Crystal record: Pd2InSn (P4/mmm)

Pd2InSn was modelled from Ag2InSn (P4/mmm; itself made from In by substitution) by replacing Ag by Pd.

Method
We optimised the atoms and lattice with plane-wave PBEsol in GPAW, keeping the symmetry. For comparison we relaxed it with the machine-learned potential PET-OMat-S.

Computing times, on virtual CPUs of a shared server
Method | k-points | One run
PBEsol (GPAW) | 8×8×8 | 2.8 min on 2 CPUs
PET-OMat-S | n/a | under 1 s on 1 CPU
One run is the wall time to compute the 4-atom cell from scratch, at fixed geometry with those k-points, plus any analysis of its bands, orbitals and charges, which differs between methods.

The cell's proportions changed by 40% as it relaxed. The density of states is a broadened average over interpolated bands, and can be 20% or more from the value at the Fermi level itself. In a related crystal, the density of states at E_F still moved on a denser k-mesh. The Fermi velocity is from interpolated bands, which at times puts it 10 to 20% too low.

Structure
The crystal is tetragonal (P4/mmm). Its primitive cell in extended XYZ format, in Å:
4
Lattice="4.6651 0 0 0 4.6651 0 0 0 3.2238" pbc="T T T"
Pd 0 2.333 1.612
Pd 2.333 0 1.612
In 0 0 0
Sn 2.333 2.333 0

Stability
At 0 K, PET-OMat-S finds no imaginary vibration in a supercell of 64 atoms.

Properties
Property | PBEsol | PET-OMat-S
Formation energy (eV/atom) | −0.475 | −0.439
Volume per atom (Å³) | 17.54 | 18.56
Bulk modulus (GPa) | n/a | 100
Density of states at E_F (states/eV per atom) | 0.32 | n/a
Mean Fermi velocity (10⁵ m/s) | 8.3 | n/a

It has no band gap in PBEsol.